Relaxed structures: MnFe2Al

In MnFe2Al, every Al atom was replaced by Zn, In or Sn. Each began in the structure of MnFe2Al, and the atoms and the lattice relaxed within its symmetry.

MnFe2Al (I4/mmm), spin-polarized, relaxed in PBEsol (GPAW):
{"group": "I4/mmm", "cell": {"a": 3.974, "c": 5.61}, "sites": [["Al", "2b", 0, 0, 0.5], ["Fe", "4d", 0, 0.5, 0.25], ["Mn", "2a", 0, 0, 0]]}

MnFe2Sn (P4/mmm), held on the lattice of MnFe2Al, spin-polarized, relaxed in PBEsol (GPAW):
{"group": "P4/mmm", "cell": {"a": 3.974, "c": 5.61}, "sites": [["Fe", "4i", 0, 0.5, 0.2525], ["Mn", "1a", 0, 0, 0], ["Mn", "1d", 0.5, 0.5, 0.5], ["Sn", "1b", 0, 0, 0.5], ["Sn", "1c", 0.5, 0.5, 0]]}
